Computed properties of MgCdIn4Se8 (R3m)

This crystal was derived from MgMnIn4Se8 (R3m) by replacing Mn by Cd.

Method
PBEsol: plane-wave DFT, gave the structure
HSE06: hybrid DFT, at the PBEsol geometry
PET-OMat-S: machine-learned potential, relaxed for itself
r2SCAN: meta-GGA DFT, relaxed for itself

Computing times, on virtual CPUs of a shared AMD EPYC server
Method | k-points | One run
PBEsol | 5×5×5 | 1.7 min on 1 CPU
r2SCAN | 5×5×5 | 83 s on 1 CPU
HSE12s | 3×3×3 | 1.7 min on 2 CPUs
HSE06 | 5×5×5 | 81 s on 12 CPUs
PET-OMat-S | n/a | under 1 s on 1 CPU
One run is the wall time to compute the 14-atom cell from scratch, at fixed geometry with those k-points, plus any analysis of its bands, orbitals and charges, which differs between methods.

Structure
The crystal is trigonal (R3m). Its primitive cell in POSCAR format:
MgCdIn4Se8
1.0
4.0153 2.3182 6.5251
-4.0153 2.3182 6.5251
0 -4.6364 6.5251
Mg Cd Se In
1 1 8 4
Direct
0.0007 0.0007 0.0007
0.376 0.376 0.376
0.1349 0.1349 0.1349
0.6245 0.6245 0.6245
0.6204 0.1613 0.6204
0.6204 0.6204 0.1613
0.1613 0.6204 0.6204
0.1353 0.6087 0.1353
0.1353 0.1353 0.6087
0.6087 0.1353 0.1353
0.7613 0.7613 0.7613
0.3771 0.8911 0.3771
0.3771 0.3771 0.8911
0.8911 0.3771 0.3771

Mg has 4 Se at 2.57 to 2.63 Å; Cd has 6 Se at 2.73 to 2.78 Å.

Properties
Property | Method and value
Band gap (eV) | PBEsol gives 0.00, HSE06 gives 0.52, r2SCAN gives 0.13
Formation energy (eV/atom) | PBEsol gives −0.588, PET-OMat-S gives −0.601, r2SCAN gives −0.789
Volume per atom (Å³) | PBEsol gives 26.03, PET-OMat-S gives 27.37, r2SCAN gives 26.41
Bulk modulus (GPa) | PET-OMat-S gives 49
Harmonic-mean electron mass (m_e) | HSE06 gives 0.079

It has no band gap in PBEsol.

Stability
At 0 K, PET-OMat-S finds no imaginary vibration at the zone centre.